Crystal record: Lu4Co2NiZn (R-3m)

This crystal was built from Sc4Co2NiZn (R-3m) by replacing Sc by Lu.

Our DFT code relaxed the cell in r2SCAN, with our DFT code's soft PAW datasets, plane waves to 500 eV, Gaussian smearing of 0.1 eV. A copy was also relaxed with the hybrid HSE06 (our DFT code) and PBEsol (our DFT code).

Computing times, on virtual CPUs of a shared AMD EPYC server
Method | k-points | One run
r2SCAN (our DFT code) | 10×10×10 | 2.6 min on 1 CPU
PBEsol (our DFT code) | 10×10×10 | 96 s on 1 CPU
r2SCAN (our DFT code, second run) | 10×10×10 | 59 s on 2 CPUs
mBEEF (VASP) | 10×10×10 | not given
HSE06 (our DFT code) | 8×8×8 | 65 s on 16 CPUs
HSE03 (our DFT code) | 8×8×8 | 74 s on 16 CPUs
One run is the wall time to compute the 8-atom cell from scratch, at fixed geometry with those k-points, plus any analysis of its bands, orbitals and charges, which differs between methods.

The properties listed below are for a state with no moment on Co or Ni. HSE06 tends to make a metal's bands too wide and its moments too large, so a GGA is often nearer to measurement. The density of states is a broadened average over interpolated bands, and can be 20% or more from the value at the Fermi level itself.

data_Lu4Co2NiZn
_symmetry_space_group_name_H-M 'R-3m'
_symmetry_Int_Tables_number 166
_cell_length_a 4.656
_cell_length_b 4.656
_cell_length_c 22.855
_cell_angle_alpha 90
_cell_angle_beta 90
_cell_angle_gamma 120
loop_
_atom_site_label
_atom_site_fract_x
_atom_site_fract_y
_atom_site_fract_z
Lu1 0 0 0.122
Lu2 0 0 0.3725
Co1 0 0 0.2498
Ni1 0 0 0
Zn1 0 0 0.5

At 0 K, PBEsol finds no imaginary vibration at the zone centre.

Formation energy (eV/atom): r2SCAN gives −0.244, HSE06 gives −0.145, PBEsol gives −0.292
Volume per atom (Å³): r2SCAN gives 17.88, HSE06 gives 18.32, PBEsol gives 17.44
Bulk modulus (GPa): r2SCAN gives 100, HSE06 gives 95, PBEsol gives 103
Density of states at E_F (states/eV per atom): r2SCAN gives 0.68, HSE06 gives 0.56, PBEsol gives 0.69
Shear modulus (GPa): r2SCAN gives 49, HSE06 gives 46, PBEsol gives 47
Debye temperature from elasticity (K): r2SCAN gives 268, HSE06 gives 261, PBEsol gives 264

It has no band gap in r2SCAN. It has none in HSE06 or HSE03 either. The machine-learned potential SevenNet-l3i5 disagrees on the shear modulus, giving 28 GPa.